Relaxed structures: MgZn3S2Se2

One point defect at a time was put into MgZn3S2Se2: Zn-on-Mg antisite; S vacancy (next to 3 Mg and 1 Zn). The perfect cell has 32 atoms. Its lattice was held, and the atoms relaxed.

MgZn3S2Se2 (P3m1), relaxed in r2SCAN (our DFT code):
{"group": "P3m1", "cell": {"a": 3.957, "c": 12.937}, "sites": [["Mg", "1c", "2/3", "1/3", 0.7503], ["S", "1b", "1/3", "2/3", 0.8139], ["S", "1c", "2/3", "1/3", 0.5602], ["Se", "1a", 0, 0, 0.0604], ["Se", "1b", "1/3", "2/3", 0.3156], ["Zn", "1a", 0, 0, 0.2501], ["Zn", "1b", "1/3", "2/3", 0.5053], ["Zn", "1b", "1/3", "2/3", 0.9943]]}

MgZn3S2Se2 (P3m1), relaxed in PBE+D4 (CP2K):
{"group": "P3m1", "cell": {"a": 3.964, "c": 12.98}, "sites": [["Mg", "1b", "1/3", "2/3", 0.7479], ["S", "1a", 0, 0, 0.814], ["S", "1b", "1/3", "2/3", 0.5588], ["Se", "1a", 0, 0, 0.3166], ["Se", "1c", "2/3", "1/3", 0.0613], ["Zn", "1a", 0, 0, 0.5058], ["Zn", "1a", 0, 0, 0.9946], ["Zn", "1c", "2/3", "1/3", 0.251]]}

A neutral Zn-on-Mg antisite in MgZn3S2Se2 (P3m1), 32-atom cell, relaxed in r2SCAN (our DFT code):
{"group": "P3m1", "cell": {"a": 7.914, "c": 12.937}, "sites": [["Mg", "3d", 0.0009, 0.5005, 0.2496], ["S", "1a", 0, 0, 0.4338], ["S", "1b", "1/3", "2/3", 0.1852], ["S", "3d", 0.0003, 0.5002, 0.4396], ["S", "3d", 0.3242, 0.1621, 0.1887], ["Se", "1b", "1/3", "2/3", 0.6846], ["Se", "1c", "2/3", "1/3", 0.9422], ["Se", "3d", 0.1664, 0.3329, 0.9396], ["Se", "3d", 0.3333, 0.1666, 0.6834], ["Zn", "1a", 0, 0, 0.2501], ["Zn", "1b", "1/3", "2/3", 0.0049], ["Zn", "1b", "1/3", "2/3", 0.4948], ["Zn", "1c", "2/3", "1/3", 0.7508], ["Zn", "3d", 0.1664, 0.3327, 0.7497], ["Zn", "3d", 0.3312, 0.1656, 0.0077], ["Zn", "3d", 0.3323, 0.1662, 0.4929]]}

A neutral Zn-on-Mg antisite in MgZn3S2Se2 (P3m1), 32-atom cell, relaxed in PBEsol (our DFT code):
{"group": "P3m1", "cell": {"a": 7.874, "c": 12.876}, "sites": [["Mg", "3d", 0.0008, 0.5004, 0.2497], ["S", "1a", 0, 0, 0.4339], ["S", "1b", "1/3", "2/3", 0.1843], ["S", "3d", 0.0003, 0.5001, 0.4405], ["S", "3d", 0.3228, 0.1614, 0.1884], ["Se", "1b", "1/3", "2/3", 0.6846], ["Se", "1c", "2/3", "1/3", 0.9422], ["Se", "3d", 0.1664, 0.3327, 0.9393], ["Se", "3d", 0.3333, 0.1666, 0.6833], ["Zn", "1a", 0, 0, 0.2504], ["Zn", "1b", "1/3", "2/3", 0.0044], ["Zn", "1b", "1/3", "2/3", 0.4948], ["Zn", "1c", "2/3", "1/3", 0.7508], ["Zn", "3d", 0.1663, 0.3326, 0.7496], ["Zn", "3d", 0.3311, 0.1655, 0.0077], ["Zn", "3d", 0.3321, 0.1661, 0.4929]]}

A neutral S vacancy (next to 3 Mg and 1 Zn) in MgZn3S2Se2 (P3m1), 32-atom cell, relaxed in r2SCAN (our DFT code):
{"group": "P3m1", "cell": {"a": 7.914, "c": 12.937}, "sites": [["Mg", "1c", "2/3", "1/3", 0.2484], ["Mg", "3d", 0.1605, 0.321, 0.2403], ["S", "1c", "2/3", "1/3", 0.4384], ["S", "3d", 0.1652, 0.3304, 0.4331], ["S", "3d", 0.5002, 0.0003, 0.1843], ["Se", "1a", 0, 0, 0.6833], ["Se", "1b", "1/3", "2/3", 0.9396], ["Se", "3d", 0.3191, 0.1595, 0.9457], ["Se", "3d", 0.5006, 0.0012, 0.6843], ["Zn", "1a", 0, 0, 0.0529], ["Zn", "1a", 0, 0, 0.4941], ["Zn", "1b", "1/3", "2/3", 0.7501], ["Zn", "3d", 0.0002, 0.5001, 0.4926], ["Zn", "3d", 0.3304, 0.1652, 0.7539], ["Zn", "3d", 0.5026, 0.0052, 0.0016]]}

A neutral S vacancy (next to 3 Mg and 1 Zn) in MgZn3S2Se2 (P3m1), 32-atom cell, relaxed in PBEsol (our DFT code):
{"group": "P3m1", "cell": {"a": 7.874, "c": 12.876}, "sites": [["Mg", "1c", "2/3", "1/3", 0.2487], ["Mg", "3d", 0.1578, 0.3156, 0.2398], ["S", "1c", "2/3", "1/3", 0.4395], ["S", "3d", 0.0005, 0.5003, 0.1842], ["S", "3d", 0.1652, 0.3303, 0.4339], ["Se", "1a", 0, 0, 0.6835], ["Se", "1b", "1/3", "2/3", 0.9396], ["Se", "3d", 0.3191, 0.1595, 0.9457], ["Se", "3d", 0.5006, 0.0012, 0.6844], ["Zn", "1a", 0, 0, 0.0491], ["Zn", "1a", 0, 0, 0.494], ["Zn", "1b", "1/3", "2/3", 0.7502], ["Zn", "3d", 0.0006, 0.5003, 0.4924], ["Zn", "3d", 0.3305, 0.1652, 0.7537], ["Zn", "3d", 0.5023, 0.0046, 0.0025]]}
